Relaxed structures: Ba2SeTe

One point defect at a time was put into Ba2SeTe: Te vacancy; Ba vacancy (next to 4 Se and 2 Te). The perfect cell has 32 atoms. Its lattice was held, and the atoms relaxed.

Ba2SeTe (P4/mmm), relaxed in r2SCAN+rVV10:
{"group": "P4/mmm", "cell": {"a": 4.827, "c": 6.83}, "sites": [["Ba", "1a", 0, 0, 0], ["Ba", "1d", 0.5, 0.5, 0.5], ["Se", "1c", 0.5, 0.5, 0], ["Te", "1b", 0, 0, 0.5]]}

A neutral Te vacancy in Ba2SeTe (P4/mmm), 32-atom cell, spin-polarized, relaxed in r2SCAN:
{"group": "I4/mmm", "cell": {"a": 13.74, "c": 13.745}, "sites": [["Ba", "4d", 0, 0.5, 0.25], ["Ba", "4e", 0, 0, 0.2536], ["Ba", "8f", 0.25, 0.25, 0.25], ["Ba", "8i", 0, 0.2498, 0], ["Ba", "8j", 0, 0.2466, 0.5], ["Se", "16n", 0, 0.2488, 0.2514], ["Te", "2a", 0, 0, 0], ["Te", "4c", 0, 0.5, 0], ["Te", "8h", 0.2495, 0.2495, 0.5]]}

A neutral Te vacancy in Ba2SeTe (P4/mmm), 32-atom cell, spin-polarized, relaxed in PBEsol (doubtful):
{"group": "I4/mmm", "cell": {"a": 13.519, "c": 13.526}, "sites": [["Ba", "4d", 0, 0.5, 0.25], ["Ba", "4e", 0, 0, 0.2492], ["Ba", "8f", 0.25, 0.25, 0.25], ["Ba", "8i", 0, 0.2497, 0], ["Ba", "8j", 0, 0.2514, 0.5], ["Se", "16n", 0, 0.2479, 0.2524], ["Te", "2a", 0, 0, 0], ["Te", "4c", 0, 0.5, 0], ["Te", "8h", 0.2489, 0.2489, 0.5]]}

A neutral Te vacancy in Ba2SeTe (P4/mmm), 32-atom cell, spin-polarized, relaxed in r2SCAN+rVV10:
{"group": "I4/mmm", "cell": {"a": 13.654, "c": 13.659}, "sites": [["Ba", "4d", 0, 0.5, 0.25], ["Ba", "4e", 0, 0, 0.254], ["Ba", "8f", 0.25, 0.25, 0.25], ["Ba", "8i", 0, 0.2499, 0], ["Ba", "8j", 0, 0.2462, 0.5], ["Se", "16n", 0, 0.2489, 0.2513], ["Te", "2a", 0, 0, 0], ["Te", "4c", 0, 0.5, 0], ["Te", "8h", 0.2495, 0.2495, 0.5]]}

A neutral Ba vacancy (next to 4 Se and 2 Te) in Ba2SeTe (P4/mmm), 32-atom cell, spin-polarized, relaxed in r2SCAN:
{"group": "I4/mmm", "cell": {"a": 13.74, "c": 13.745}, "sites": [["Ba", "2b", 0, 0, 0.5], ["Ba", "4c", 0, 0.5, 0], ["Ba", "8h", 0.25, 0.25, 0.5], ["Ba", "16n", 0, 0.2487, 0.2482], ["Se", "8i", 0, 0.2672, 0], ["Se", "8j", 0, 0.2486, 0.5], ["Te", "4d", 0, 0.5, 0.25], ["Te", "4e", 0, 0, 0.2465], ["Te", "8f", 0.25, 0.25, 0.25]]}

A neutral Ba vacancy (next to 4 Se and 2 Te) in Ba2SeTe (P4/mmm), 32-atom cell, spin-polarized, relaxed in PBEsol:
{"group": "I4/mmm", "cell": {"a": 13.519, "c": 13.526}, "sites": [["Ba", "2b", 0, 0, 0.5], ["Ba", "4c", 0, 0.5, 0], ["Ba", "8h", 0.2492, 0.2492, 0], ["Ba", "16n", 0, 0.2487, 0.2473], ["Se", "8i", 0, 0.2667, 0], ["Se", "8j", 0, 0.2487, 0.5], ["Te", "4d", 0, 0.5, 0.25], ["Te", "4e", 0, 0, 0.2473], ["Te", "8f", 0.25, 0.25, 0.25]]}

A neutral Ba vacancy (next to 4 Se and 2 Te) in Ba2SeTe (P4/mmm), 32-atom cell, spin-polarized, relaxed in r2SCAN+rVV10:
{"group": "I4/mmm", "cell": {"a": 13.654, "c": 13.659}, "sites": [["Ba", "2b", 0, 0, 0.5], ["Ba", "4c", 0, 0.5, 0], ["Ba", "8h", 0.2496, 0.2496, 0], ["Ba", "16n", 0, 0.2487, 0.2484], ["Se", "8i", 0, 0.2663, 0], ["Se", "8j", 0, 0.2487, 0.5], ["Te", "4d", 0, 0.5, 0.25], ["Te", "4e", 0, 0, 0.2446], ["Te", "8f", 0.25, 0.25, 0.25]]}
